Relaxed structures: LaInO3

Biaxial strain was applied to LaInO3 in the (001) plane. Positive strain is tensile. The atoms and the rest of the lattice relaxed, so that the only stress is the imposed one.

LaInO3 (Pnma), -1.2% biaxial strain in the (001) plane, relaxed in r2SCAN (VASP):
{"group": "Pnma", "cell": {"a": 5.886, "b": 8.159, "c": 5.804}, "sites": [["In", "4a", 0, 0, 0], ["La", "4c", 0.0505, 0.25, 0.5132], ["O", "4c", 0.0451, 0.75, 0.8853], ["O", "8d", 0.1981, 0.5596, 0.3029]]}

LaInO3 (Pnma), -1.2% biaxial strain in the (001) plane, relaxed in PBEsol (VASP):
{"group": "Pnma", "cell": {"a": 5.875, "b": 8.12, "c": 5.772}, "sites": [["In", "4a", 0, 0, 0], ["La", "4c", 0.0536, 0.25, 0.515], ["O", "4c", 0.0479, 0.75, 0.8812], ["O", "8d", 0.1979, 0.5616, 0.3034]]}

LaInO3 (Pnma), +1.2% biaxial strain in the (001) plane, relaxed in r2SCAN (VASP):
{"group": "Pnma", "cell": {"a": 6.029, "b": 8.357, "c": 5.667}, "sites": [["In", "4a", 0, 0, 0], ["La", "4c", 0.0571, 0.25, 0.5183], ["O", "4c", 0.0464, 0.75, 0.8859], ["O", "8d", 0.1976, 0.5614, 0.3061]]}

LaInO3 (Pnma), +1.2% biaxial strain in the (001) plane, relaxed in PBEsol (VASP):
{"group": "Pnma", "cell": {"a": 6.018, "b": 8.318, "c": 5.631}, "sites": [["In", "4a", 0, 0, 0], ["La", "4c", 0.0602, 0.25, 0.5201], ["O", "4c", 0.0486, 0.75, 0.8824], ["O", "8d", 0.197, 0.5634, 0.3071]]}

LaInO3 (Pnma), +2.4% biaxial strain in the (001) plane, relaxed in r2SCAN (VASP):
{"group": "Pnma", "cell": {"a": 6.1, "b": 8.456, "c": 5.598}, "sites": [["In", "4a", 0, 0, 0], ["La", "4c", 0.0606, 0.25, 0.5209], ["O", "4c", 0.0465, 0.75, 0.8863], ["O", "8d", 0.1971, 0.5624, 0.3075]]}

LaInO3 (Pnma), +2.4% biaxial strain in the (001) plane, relaxed in PBEsol (VASP):
{"group": "Pnma", "cell": {"a": 6.089, "b": 8.416, "c": 5.56}, "sites": [["In", "4a", 0, 0, 0], ["La", "4c", 0.0634, 0.25, 0.5227], ["O", "4c", 0.0486, 0.75, 0.8831], ["O", "8d", 0.1965, 0.5644, 0.3088]]}

LaInO3 (Pnma), +2.4% biaxial strain in the (001) plane, other dimensions held, relaxed in r2SCAN (VASP):
{"group": "Pnma", "cell": {"a": 6.1, "b": 8.456, "c": 5.735}, "sites": [["In", "4a", 0, 0, 0], ["La", "4c", 0.0569, 0.25, 0.519], ["O", "4c", 0.0487, 0.75, 0.8834], ["O", "8d", 0.1983, 0.563, 0.3036]]}

LaInO3 (Pnma), +2.4% biaxial strain in the (001) plane, other dimensions held, relaxed in PBEsol (VASP):
{"group": "Pnma", "cell": {"a": 6.089, "b": 8.416, "c": 5.702}, "sites": [["In", "4a", 0, 0, 0], ["La", "4c", 0.0594, 0.25, 0.5207], ["O", "4c", 0.0512, 0.75, 0.8798], ["O", "8d", 0.198, 0.5652, 0.3042]]}
